Relaxed structures: TaAl3

The outermost plane of Al on both faces of a (100) film of TaAl3 was replaced by Ni, Ga or Pd. The film has 16 atoms in its cell. They relaxed, at the in-plane lattice that an earlier step gave it.

A (100) film of TaAl3, about 8 Å thick, relaxed in PBE (GPAW):
16
Lattice="3.8586 0 0 0 8.5675 0 0 0 18.7921" pbc="T T F"
Al 1.929 0 6.449
Al 0 2.206 6.477
Al 0 6.362 6.477
Ta 1.929 4.284 6.618
Ta 0 0 8.392
Al 1.929 2.131 8.399
Al 1.929 6.437 8.399
Al 0 4.284 8.478
Al 1.929 0 10.314
Al 0 2.153 10.393
Ta 1.929 4.284 10.4
Al 0 6.415 10.393
Ta 0 0 12.174
Al 1.929 2.078 12.316
Al 0 4.284 12.344
Al 1.929 6.489 12.316

A (100) film of TaAl3, about 8 Å thick, with Ni for the outermost Al, relaxed in PBE (GPAW):
16
Lattice="3.8586 0 0 0 8.5675 0 0 0 18.885" pbc="T T F"
Ta 1.929 4.284 6.658
Ni 1.929 0 6.782
Ni 0 2.393 6.888
Ni 0 6.174 6.888
Ta 0 0 8.336
Al 1.929 2.132 8.422
Al 1.929 6.435 8.422
Al 0 4.284 8.562
Al 1.929 0 10.323
Al 0 2.152 10.463
Ta 1.929 4.284 10.549
Al 0 6.416 10.463
Ni 1.929 1.891 11.997
Ni 1.929 6.677 11.997
Ni 0 4.284 12.103
Ta 0 0 12.227

A (100) film of TaAl3, about 8 Å thick, with Ga for the outermost Al, relaxed in PBE (GPAW):
16
Lattice="3.8586 0 0 0 8.5675 0 0 0 18.885" pbc="T T F"
Ga 1.929 0 6.412
Ga 0 2.258 6.521
Ga 0 6.309 6.521
Ta 1.929 4.284 6.701
Ta 0 0 8.415
Al 1.929 2.127 8.449
Al 1.929 6.441 8.449
Al 0 4.284 8.577
Al 1.929 0 10.308
Al 0 2.157 10.436
Al 0 6.411 10.436
Ta 1.929 4.284 10.47
Ta 0 0 12.184
Ga 1.929 2.026 12.364
Ga 1.929 6.542 12.364
Ga 0 4.284 12.473

A (100) film of TaAl3, about 8 Å thick, with Pd for the outermost Al, relaxed in PBE (GPAW):
16
Lattice="3.8586 0 0 0 8.5675 0 0 0 18.885" pbc="T T F"
Pd 1.929 0 6.572
Ta 1.929 4.284 6.61
Pd 0 2.297 6.685
Pd 0 6.27 6.685
Al 1.929 2.117 8.435
Al 1.929 6.45 8.435
Ta 0 0 8.46
Al 0 4.284 8.492
Al 1.929 0 10.393
Ta 1.929 4.284 10.425
Al 0 2.167 10.45
Al 0 6.401 10.45
Pd 1.929 1.986 12.2
Pd 1.929 6.581 12.2
Ta 0 0 12.275
Pd 0 4.284 12.313
